Relaxed structures: Co9Cu5

Biaxial strain was applied to Co9Cu5 in the (0001) plane. Positive strain is tensile. The atoms and the rest of the lattice relaxed, so that the only stress is the imposed one.

Co9Cu5 (P3m1), -0.8% biaxial strain in the (0001) plane, spin-polarized, relaxed in PBEsol:
{"group": "P3m1", "cell": {"a": 2.446, "c": 28.647}, "sites": [["Co", "1b", "1/3", "2/3", 0.1791], ["Co", "1b", "1/3", "2/3", 0.4613], ["Co", "1b", "1/3", "2/3", 0.7499], ["Co", "1c", "2/3", "1/3", 0.1105], ["Co", "1c", "2/3", "1/3", 0.2477], ["Co", "1c", "2/3", "1/3", 0.3943], ["Co", "1c", "2/3", "1/3", 0.6813], ["Co", "1c", "2/3", "1/3", 0.8185], ["Co", "1c", "2/3", "1/3", 0.9646], ["Cu", "1b", "1/3", "2/3", 0.0373], ["Cu", "1b", "1/3", "2/3", 0.3208], ["Cu", "1b", "1/3", "2/3", 0.6082], ["Cu", "1b", "1/3", "2/3", 0.8918], ["Cu", "1c", "2/3", "1/3", 0.5347]]}

Co9Cu5 (P3m1), -1.6% biaxial strain in the (0001) plane, spin-polarized, relaxed in PBEsol:
{"group": "P3m1", "cell": {"a": 2.427, "c": 28.795}, "sites": [["Co", "1b", "1/3", "2/3", 0.1792], ["Co", "1b", "1/3", "2/3", 0.4613], ["Co", "1b", "1/3", "2/3", 0.7498], ["Co", "1c", "2/3", "1/3", 0.1105], ["Co", "1c", "2/3", "1/3", 0.2477], ["Co", "1c", "2/3", "1/3", 0.3943], ["Co", "1c", "2/3", "1/3", 0.6812], ["Co", "1c", "2/3", "1/3", 0.8185], ["Co", "1c", "2/3", "1/3", 0.9645], ["Cu", "1b", "1/3", "2/3", 0.0373], ["Cu", "1b", "1/3", "2/3", 0.3209], ["Cu", "1b", "1/3", "2/3", 0.6082], ["Cu", "1b", "1/3", "2/3", 0.8917], ["Cu", "1c", "2/3", "1/3", 0.5346]]}

Co9Cu5 (P3m1), -2.4% biaxial strain in the (0001) plane, spin-polarized, relaxed in PBEsol:
{"group": "P3m1", "cell": {"a": 2.407, "c": 28.947}, "sites": [["Co", "1b", "1/3", "2/3", 0.1792], ["Co", "1b", "1/3", "2/3", 0.4613], ["Co", "1b", "1/3", "2/3", 0.7498], ["Co", "1c", "2/3", "1/3", 0.1105], ["Co", "1c", "2/3", "1/3", 0.2478], ["Co", "1c", "2/3", "1/3", 0.3943], ["Co", "1c", "2/3", "1/3", 0.6812], ["Co", "1c", "2/3", "1/3", 0.8185], ["Co", "1c", "2/3", "1/3", 0.9645], ["Cu", "1b", "1/3", "2/3", 0.0373], ["Cu", "1b", "1/3", "2/3", 0.3209], ["Cu", "1b", "1/3", "2/3", 0.6082], ["Cu", "1b", "1/3", "2/3", 0.8917], ["Cu", "1c", "2/3", "1/3", 0.5346]]}

Co9Cu5 (P3m1), -2.4% biaxial strain in the (0001) plane, other dimensions held, spin-polarized, relaxed in PBEsol:
{"group": "P3m1", "cell": {"a": 2.407, "c": 28.502}, "sites": [["Co", "1b", "1/3", "2/3", 0.1791], ["Co", "1b", "1/3", "2/3", 0.4615], ["Co", "1b", "1/3", "2/3", 0.7499], ["Co", "1c", "2/3", "1/3", 0.1103], ["Co", "1c", "2/3", "1/3", 0.2478], ["Co", "1c", "2/3", "1/3", 0.3942], ["Co", "1c", "2/3", "1/3", 0.6811], ["Co", "1c", "2/3", "1/3", 0.8187], ["Co", "1c", "2/3", "1/3", 0.9645], ["Cu", "1b", "1/3", "2/3", 0.0372], ["Cu", "1b", "1/3", "2/3", 0.3209], ["Cu", "1b", "1/3", "2/3", 0.6082], ["Cu", "1b", "1/3", "2/3", 0.8918], ["Cu", "1c", "2/3", "1/3", 0.5348]]}
